Computed properties of YTiPt6 (P4/mmm)

The starting structure is a calculated one from the Alexandria database (agm005752957).

How was it computed?
Our DFT code relaxed the cell in r2SCAN, with our DFT code's soft PAW datasets, plane waves to 500 eV, Gaussian smearing of 0.1 eV. A copy was also relaxed with the hybrid HSE06 (our DFT code) and PBEsol (our DFT code).

Computing times, on virtual CPUs of a shared AMD EPYC server
Method | k-points | One run
r2SCAN (our DFT code) | 9×9×5 | 56 s on 1 CPU
r2SCAN (VASP) | 9×9×5 | not given
PBEsol (our DFT code) | 9×9×5 | 34 s on 1 CPU
v2-sregTM (VASP) | 9×9×5 | not given
r2SCAN+SOC (our DFT code) | 9×9×5 | 50 s on 2 CPUs
HSE06 (our DFT code) | 7×7×4 | 62 s on 4 CPUs
HSE03 (our DFT code) | 7×7×4 | 55 s on 4 CPUs
PBEsol+DMFT (w2dynamics) | 8×8×4 | not given
One run is the wall time to compute the 8-atom cell from scratch, at fixed geometry with those k-points, plus any analysis of its bands, orbitals and charges, which differs between methods. DMFT's k-points and times are for primitive cells, which can have fewer atoms, and one run covers its bands and all the iterations of its loop.

HSE06 tends to make a metal's bands too wide and its moments too large, so a GGA is often nearer to measurement. The density of states is a broadened average over interpolated bands, and can be 20% or more from the value at the Fermi level itself. The k-mesh alone can make changes of about 3% in the density of states, so its trend here is hardly resolved.

What does the calculation predict?
Property | Method and value
Formation energy (eV/atom) | r2SCAN gives −1.006, HSE06 gives −1.097, PBEsol gives −0.952
Volume per atom (Å³) | r2SCAN gives 16.11, HSE06 gives 15.95, PBEsol gives 15.78
Bulk modulus (GPa) | HSE06 gives 218, PBEsol gives 226
Density of states at E_F (states/eV per atom) | r2SCAN gives 0.46, HSE06 gives 0.34, PBEsol gives 0.48

It has no band gap in r2SCAN, and the states at the Fermi level are mainly Pt d. It has none in HSE06 or HSE03 either. Dynamical mean-field theory (PBEsol+DMFT in w2dynamics; U = 3.7 eV and J = 0.57 eV on Ti d) describes the paramagnet at 600 K. Such results depend on U and J. The paramagnet is a Fermi liquid. It has a mass enhancement of 1.0 and no large unscreened d moment.

What is known of its stability?
At 0 K, PBEsol finds no imaginary vibration at the zone centre.

Where are the atoms?
The crystal is tetragonal (P4/mmm). Its primitive cell in JSON:
{"lattice_angstrom": [[2.838, 0.0, 2.838], [2.838, 0.0, -2.838], [0.0, 7.9993, 0.0]], "species": ["Ti", "Y", "Pt", "Pt", "Pt", "Pt", "Pt", "Pt"], "fractional": [[0.0, 0.0, 0.5], [0.0, 0.0, 0.0], [0.5, 0.5, 0.0], [0.5, 0.5, 0.5], [0.0, 0.5, 0.2664], [0.0, 0.5, 0.7336], [0.5, 0.0, 0.2664], [0.5, 0.0, 0.7336]]}